Relaxed structures: GaAl3SbAs3

Biaxial strain was applied to GaAl3SbAs3 in the (0001) plane. Positive strain is tensile. Indices refer to the conventional cell of the ordered crystal (P3m1). The atoms and the rest of the lattice relaxed, so that the only stress is the imposed one.

GaAl3SbAs3 (P3m1), relaxed in HSE06 (VASP):
{"group": "P3m1", "cell": {"a": 4.089, "c": 13.494}, "sites": [["Al", "1b", "1/3", "2/3", 0.488], ["Al", "1c", "2/3", "1/3", 0.2467], ["Al", "1c", "2/3", "1/3", 0.7628], ["As", "1b", "1/3", "2/3", 0.1885], ["As", "1c", "2/3", "1/3", 0.43], ["As", "1c", "2/3", "1/3", 0.9455], ["Ga", "1b", "1/3", "2/3", 0.0051], ["Sb", "1b", "1/3", "2/3", 0.6853]]}

GaAl3SbAs3 (P3m1), -1.2% biaxial strain in the (0001) plane, relaxed in HSE06 (VASP):
{"group": "P3m1", "cell": {"a": 4.04, "c": 13.556}, "sites": [["Al", "1b", "1/3", "2/3", 0.4886], ["Al", "1c", "2/3", "1/3", 0.2472], ["Al", "1c", "2/3", "1/3", 0.7636], ["As", "1b", "1/3", "2/3", 0.1879], ["As", "1c", "2/3", "1/3", 0.4294], ["As", "1c", "2/3", "1/3", 0.9452], ["Ga", "1b", "1/3", "2/3", 0.0056], ["Sb", "1b", "1/3", "2/3", 0.6845]]}

GaAl3SbAs3 (P3m1), -1.2% biaxial strain in the (0001) plane, relaxed in PBEsol (GPAW):
{"group": "P3m1", "cell": {"a": 4.042, "c": 13.569}, "sites": [["Al", "1b", "1/3", "2/3", 0.489], ["Al", "1c", "2/3", "1/3", 0.2473], ["Al", "1c", "2/3", "1/3", 0.7633], ["As", "1b", "1/3", "2/3", 0.1881], ["As", "1c", "2/3", "1/3", 0.4295], ["As", "1c", "2/3", "1/3", 0.9449], ["Ga", "1b", "1/3", "2/3", 0.0058], ["Sb", "1b", "1/3", "2/3", 0.6842]]}

GaAl3SbAs3 (P3m1), -1.2% biaxial strain in the (0001) plane, relaxed in r2SCAN (VASP):
{"group": "P3m1", "cell": {"a": 4.04, "c": 13.573}, "sites": [["Al", "1b", "1/3", "2/3", 0.4884], ["Al", "1c", "2/3", "1/3", 0.247], ["Al", "1c", "2/3", "1/3", 0.764], ["As", "1b", "1/3", "2/3", 0.1878], ["As", "1c", "2/3", "1/3", 0.429], ["As", "1c", "2/3", "1/3", 0.9454], ["Ga", "1b", "1/3", "2/3", 0.006], ["Sb", "1b", "1/3", "2/3", 0.6844]]}

GaAl3SbAs3 (P3m1), +1.2% biaxial strain in the (0001) plane, relaxed in HSE06 (VASP):
{"group": "P3m1", "cell": {"a": 4.138, "c": 13.426}, "sites": [["Al", "1b", "1/3", "2/3", 0.4875], ["Al", "1c", "2/3", "1/3", 0.2463], ["Al", "1c", "2/3", "1/3", 0.762], ["As", "1b", "1/3", "2/3", 0.1891], ["As", "1c", "2/3", "1/3", 0.4306], ["As", "1c", "2/3", "1/3", 0.9458], ["Ga", "1b", "1/3", "2/3", 0.0046], ["Sb", "1b", "1/3", "2/3", 0.6861]]}

GaAl3SbAs3 (P3m1), +1.2% biaxial strain in the (0001) plane, relaxed in PBEsol (GPAW):
{"group": "P3m1", "cell": {"a": 4.141, "c": 13.416}, "sites": [["Al", "1b", "1/3", "2/3", 0.4874], ["Al", "1c", "2/3", "1/3", 0.246], ["Al", "1c", "2/3", "1/3", 0.7621], ["As", "1b", "1/3", "2/3", 0.1895], ["As", "1c", "2/3", "1/3", 0.4308], ["As", "1c", "2/3", "1/3", 0.9461], ["Ga", "1b", "1/3", "2/3", 0.0044], ["Sb", "1b", "1/3", "2/3", 0.6857]]}

GaAl3SbAs3 (P3m1), +1.2% biaxial strain in the (0001) plane, relaxed in r2SCAN (VASP):
{"group": "P3m1", "cell": {"a": 4.138, "c": 13.44}, "sites": [["Al", "1b", "1/3", "2/3", 0.4874], ["Al", "1c", "2/3", "1/3", 0.2462], ["Al", "1c", "2/3", "1/3", 0.7623], ["As", "1b", "1/3", "2/3", 0.1891], ["As", "1c", "2/3", "1/3", 0.4303], ["As", "1c", "2/3", "1/3", 0.9459], ["Ga", "1b", "1/3", "2/3", 0.005], ["Sb", "1b", "1/3", "2/3", 0.686]]}

GaAl3SbAs3 (P3m1), +2.4% biaxial strain in the (0001) plane, relaxed in HSE06 (VASP):
{"group": "P3m1", "cell": {"a": 4.187, "c": 13.363}, "sites": [["Al", "1b", "1/3", "2/3", 0.4871], ["Al", "1c", "2/3", "1/3", 0.2459], ["Al", "1c", "2/3", "1/3", 0.7611], ["As", "1b", "1/3", "2/3", 0.1897], ["As", "1c", "2/3", "1/3", 0.4312], ["As", "1c", "2/3", "1/3", 0.946], ["Ga", "1b", "1/3", "2/3", 0.0041], ["Sb", "1b", "1/3", "2/3", 0.6869]]}

GaAl3SbAs3 (P3m1), +2.4% biaxial strain in the (0001) plane, relaxed in PBEsol (GPAW):
{"group": "P3m1", "cell": {"a": 4.19, "c": 13.343}, "sites": [["Al", "1b", "1/3", "2/3", 0.4869], ["Al", "1c", "2/3", "1/3", 0.2456], ["Al", "1c", "2/3", "1/3", 0.7612], ["As", "1b", "1/3", "2/3", 0.1901], ["As", "1c", "2/3", "1/3", 0.4314], ["As", "1c", "2/3", "1/3", 0.9464], ["Ga", "1b", "1/3", "2/3", 0.0039], ["Sb", "1b", "1/3", "2/3", 0.6866]]}

GaAl3SbAs3 (P3m1), +2.4% biaxial strain in the (0001) plane, relaxed in r2SCAN (VASP):
{"group": "P3m1", "cell": {"a": 4.187, "c": 13.378}, "sites": [["Al", "1b", "1/3", "2/3", 0.487], ["Al", "1c", "2/3", "1/3", 0.2458], ["Al", "1c", "2/3", "1/3", 0.7614], ["As", "1b", "1/3", "2/3", 0.1896], ["As", "1c", "2/3", "1/3", 0.4309], ["As", "1c", "2/3", "1/3", 0.9461], ["Ga", "1b", "1/3", "2/3", 0.0044], ["Sb", "1b", "1/3", "2/3", 0.6868]]}

GaAl3SbAs3 (P3m1), +2.4% biaxial strain in the (0001) plane, other dimensions held, relaxed in HSE06 (VASP):
{"group": "P3m1", "cell": {"a": 4.187, "c": 13.495}, "sites": [["Al", "1b", "1/3", "2/3", 0.4876], ["Al", "1c", "2/3", "1/3", 0.2462], ["Al", "1c", "2/3", "1/3", 0.7614], ["As", "1b", "1/3", "2/3", 0.1893], ["As", "1c", "2/3", "1/3", 0.4307], ["As", "1c", "2/3", "1/3", 0.9457], ["Ga", "1b", "1/3", "2/3", 0.0044], ["Sb", "1b", "1/3", "2/3", 0.6867]]}

GaAl3SbAs3 (P3m1), +2.4% biaxial strain in the (0001) plane, other dimensions held, relaxed in PBEsol (GPAW):
{"group": "P3m1", "cell": {"a": 4.19, "c": 13.492}, "sites": [["Al", "1b", "1/3", "2/3", 0.4874], ["Al", "1c", "2/3", "1/3", 0.246], ["Al", "1c", "2/3", "1/3", 0.7616], ["As", "1b", "1/3", "2/3", 0.1895], ["As", "1c", "2/3", "1/3", 0.431], ["As", "1c", "2/3", "1/3", 0.946], ["Ga", "1b", "1/3", "2/3", 0.0042], ["Sb", "1b", "1/3", "2/3", 0.6863]]}

GaAl3SbAs3 (P3m1), +2.4% biaxial strain in the (0001) plane, other dimensions held, relaxed in r2SCAN (VASP):
{"group": "P3m1", "cell": {"a": 4.187, "c": 13.505}, "sites": [["Al", "1b", "1/3", "2/3", 0.4874], ["Al", "1c", "2/3", "1/3", 0.2461], ["Al", "1c", "2/3", "1/3", 0.7617], ["As", "1b", "1/3", "2/3", 0.1892], ["As", "1c", "2/3", "1/3", 0.4305], ["As", "1c", "2/3", "1/3", 0.9457], ["Ga", "1b", "1/3", "2/3", 0.0048], ["Sb", "1b", "1/3", "2/3", 0.6866]]}
